Relaxed structures: LaIrRhAs2

Films of LaIrRhAs2 with (100) faces were cut to different thicknesses. Each has the bulk's composition, and bare surfaces. Indices refer to the conventional cell of the ordered crystal (P4/nmm). The in-plane lattice was held at the bulk's, and all atoms relaxed.

LaIrRhAs2 (P4/nmm), relaxed in PBEsol:
{"group": "P4/nmm", "origin": 2, "cell": {"a": 4.308, "c": 9.857}, "sites": [["As", "2b", 0.25, 0.75, 0.5], ["As", "2c", 0.25, 0.25, 0.1343], ["Ir", "2c", 0.25, 0.25, 0.3821], ["La", "2c", 0.25, 0.25, 0.7456], ["Rh", "2a", 0.25, 0.75, 0]]}

The (100) surface of LaIrRhAs2 (P4/nmm), 4.3 Å film, relaxed in r2SCAN:
10
Lattice="4.3576 0 0 0 9.8672 0 0 0 15.1539" pbc="T T F"
As 2.179 4.634 5.99
As 0 1.447 6.484
La 0 7.396 6.597
Rh 2.179 0.399 6.897
Ir 0 3.999 7.105
Ir 2.179 5.868 8.049
Rh 0 9.468 8.257
La 2.179 2.471 8.557
As 2.179 8.42 8.67
As 0 5.233 9.164

The (100) surface of LaIrRhAs2 (P4/nmm), 4.3 Å film, relaxed in PBEsol:
10
Lattice="4.308 0 0 0 9.8566 0 0 0 15.1539" pbc="T T F"
As 2.154 4.647 5.972
As 0 1.489 6.506
La 0 7.356 6.609
Rh 2.154 0.403 6.904
Ir 0 4.015 7.088
Ir 2.154 5.842 8.066
Rh 0 9.454 8.25
La 2.154 2.501 8.545
As 2.154 8.368 8.648
As 0 5.21 9.182

The (100) surface of LaIrRhAs2 (P4/nmm), 6.5 Å film, relaxed in r2SCAN:
15
Lattice="4.3576 0 0 0 9.8672 0 0 0 17.3078" pbc="T T F"
As 2.179 4.948 6.273
As 0 1.185 6.439
Ir 0 3.788 6.609
La 0 7.338 6.56
Rh 2.179 0.123 6.792
La 2.179 2.557 8.654
As 0 5.012 8.654
Ir 2.179 6.084 8.654
As 2.179 8.534 8.654
Rh 0 9.772 8.654
Rh 2.179 0.123 10.516
Ir 0 3.788 10.699
La 0 7.338 10.748
As 0 1.185 10.869
As 2.179 4.948 11.035

The (100) surface of LaIrRhAs2 (P4/nmm), 6.5 Å film, relaxed in PBEsol:
15
Lattice="4.308 0 0 0 9.8566 0 0 0 17.3078" pbc="T T F"
As 2.154 4.955 6.289
As 0 1.203 6.455
Ir 0 3.763 6.607
La 0 7.343 6.596
Rh 2.154 0.122 6.805
La 2.154 2.54 8.654
As 0 4.986 8.654
Ir 2.154 6.072 8.654
As 2.154 8.511 8.654
Rh 0 9.77 8.654
Rh 2.154 0.122 10.503
Ir 0 3.763 10.701
La 0 7.343 10.711
As 0 1.203 10.853
As 2.154 4.955 11.019

The (100) surface of LaIrRhAs2 (P4/nmm), 8.6 Å film, relaxed in r2SCAN:
20
Lattice="4.3576 0 0 0 9.8672 0 0 0 19.4618" pbc="T T F"
As 2.179 4.934 6.196
As 0 1.112 6.465
Ir 0 3.759 6.507
La 0 7.343 6.633
Rh 2.179 0.098 6.877
La 2.179 2.559 8.517
As 0 4.913 8.613
Ir 2.179 6.019 8.567
Rh 0 9.814 8.715
As 2.179 8.486 8.765
Rh 2.179 0.053 10.747
As 0 1.382 10.697
As 2.179 4.954 10.849
Ir 0 3.848 10.895
La 0 7.308 10.945
Rh 0 9.769 12.585
La 2.179 2.524 12.829
Ir 2.179 6.108 12.955
As 2.179 8.755 12.997
As 0 4.933 13.265

The (100) surface of LaIrRhAs2 (P4/nmm), 8.6 Å film, relaxed in PBEsol:
20
Lattice="4.308 0 0 0 9.8566 0 0 0 19.4618" pbc="T T F"
As 2.154 4.923 6.234
As 0 1.133 6.487
Ir 0 3.724 6.533
La 0 7.349 6.678
Rh 2.154 0.095 6.893
La 2.154 2.547 8.538
As 0 4.901 8.628
Ir 2.154 6.025 8.571
Rh 0 9.804 8.721
As 2.154 8.476 8.777
Rh 2.154 0.053 10.74
As 0 1.381 10.685
As 2.154 4.955 10.834
Ir 0 3.832 10.891
La 0 7.309 10.924
Rh 0 9.761 12.569
La 2.154 2.508 12.784
Ir 2.154 6.133 12.929
As 2.154 8.723 12.975
As 0 4.934 13.228
